Relaxed structures: TiYO3

In TiYO3 at 5 GPa, every Y atom was replaced by Sc or Lu. Each began in the structure of TiYO3, and the atoms and the lattice relaxed at 5 GPa within its symmetry.

TiScO3 (P3m1), at 5 GPa, spin-polarized, relaxed in PBE (VASP):
{"group": "P3m1", "cell": {"a": 3.322, "c": 5.469}, "sites": [["O", "1a", 0, 0, 0.3383], ["O", "1b", "1/3", "2/3", 0.0022], ["O", "1c", "2/3", "1/3", 0.6405], ["Sc", "1a", 0, 0, 0.7641], ["Ti", "1c", "2/3", "1/3", 0.2549]]}

TiLuO3 (P3m1), at 5 GPa, spin-polarized, relaxed in PBE (VASP):
{"group": "P3m1", "cell": {"a": 3.412, "c": 5.539}, "sites": [["Lu", "1a", 0, 0, 0.7748], ["O", "1a", 0, 0, 0.3267], ["O", "1b", "1/3", "2/3", 0.0013], ["O", "1c", "2/3", "1/3", 0.6329], ["Ti", "1c", "2/3", "1/3", 0.2642]]}
